Relaxed structures: HfTaSe2Te2

Sheets with different numbers of (100) layers were taken from layered HfTaSe2Te2, stacked as in the bulk. Indices refer to the conventional cell of the ordered crystal (Cm). On the hexagonal axes of the simpler crystal in which Hf and Ta aren't told apart, (100) is of the type {0001}. Each sheet stands free in vacuum, and its atoms and in-plane lattice relaxed.

HfTaSe2Te2 (Cm), relaxed in r2SCAN+D3(BJ):
{"group": "Cm", "cell": {"a": 14.561, "b": 3.704, "c": 6.437, "beta": 116.09}, "sites": [["Hf", "2a", 0.4889, 0, 0.4891], ["Se", "2a", 0.374, 0.5, 0.1989], ["Se", "2a", 0.3762, 0, 0.7184], ["Ta", "2a", 0.4943, 0.5, 0.9936], ["Te", "2a", 0.133, 0.5, 0.2969], ["Te", "2a", 0.1336, 0, 0.8031]]}

A sheet of HfTaSe2Te2 (Cm), 1 layer, relaxed in r2SCAN+D3(BJ):
6
Lattice="6.4469 0 0 0 3.7174 0 0 0 16.455" pbc="T T F"
Se 2.099 0 6.53
Se 5.436 1.859 6.566
Hf 3.218 1.859 8.027
Ta 6.433 0 8.098
Te 4.32 0 9.928
Te 1.058 1.859 9.913

A sheet of HfTaSe2Te2 (Cm), 1 layer, relaxed in rVV10:
6
Lattice="6.5078 0 0 0 3.753 0 0 0 16.455" pbc="T T F"
Se 2.122 0 6.497
Se 5.485 1.876 6.532
Hf 3.251 1.876 8.025
Ta 6.497 0 8.094
Te 1.067 1.876 9.949
Te 4.356 0 9.965

A sheet of HfTaSe2Te2 (Cm), 2 layers, relaxed in r2SCAN+D3(BJ):
12
Lattice="6.4351 0 0 0 3.7112 0 0 0 23.016" pbc="T T F"
Se 2.098 0 6.529
Se 5.436 1.856 6.567
Hf 3.223 1.856 8.026
Ta 6.43 0 8.113
Te 4.317 0 9.928
Te 1.07 1.856 9.922
Se 2.206 0 13.117
Se 5.319 1.856 13.087
Hf 0.002 0 14.593
Ta 3.215 1.856 14.648
Te 4.275 0 16.472
Te 1.101 1.856 16.488

A sheet of HfTaSe2Te2 (Cm), 2 layers, relaxed in rVV10:
12
Lattice="6.5054 0 0 0 3.7518 0 0 0 23.016" pbc="T T F"
Se 2.121 0 6.482
Se 5.491 1.876 6.518
Hf 3.258 1.876 8.007
Ta 6.5 0 8.095
Te 4.359 0 9.946
Te 1.081 1.876 9.942
Se 2.228 0 13.097
Se 5.383 1.876 13.071
Hf 0.005 0 14.609
Ta 3.254 1.876 14.659
Te 4.322 0 16.522
Te 1.114 1.876 16.541

A sheet of HfTaSe2Te2 (Cm), 3 layers, relaxed in r2SCAN+D3(BJ):
18
Lattice="6.4326 0 0 0 3.7091 0 0 0 29.577" pbc="T T F"
Se 2.11 0 6.538
Se 5.447 1.855 6.575
Hf 3.235 1.855 8.036
Ta 0.009 0 8.122
Te 4.329 0 9.937
Te 1.083 1.855 9.933
Se 2.215 0 13.12
Se 5.321 1.855 13.09
Hf 0.012 0 14.593
Ta 3.222 1.855 14.664
Te 4.287 0 16.478
Te 1.108 1.855 16.485
Se 2.1 0 19.638
Se 5.421 1.855 19.666
Hf 3.218 1.855 21.144
Ta 6.43 0 21.198
Te 4.318 0 23.04
Te 1.057 1.855 23.023

A sheet of HfTaSe2Te2 (Cm), 3 layers, relaxed in rVV10:
18
Lattice="6.5062 0 0 0 3.7515 0 0 0 29.577" pbc="T T F"
Se 2.124 0 6.477
Se 5.496 1.876 6.513
Hf 3.263 1.876 8.001
Ta 6.505 0 8.091
Te 4.363 0 9.941
Te 1.085 1.876 9.938
Se 2.237 0 13.084
Se 5.384 1.876 13.057
Hf 0.013 0 14.591
Ta 3.26 1.876 14.66
Te 4.337 0 16.514
Te 1.118 1.876 16.521
Se 2.14 0 19.638
Se 5.49 1.876 19.662
Ta 0.011 0 21.224
Hf 3.267 1.876 21.176
Te 4.378 0 23.107
Te 1.08 1.876 23.087
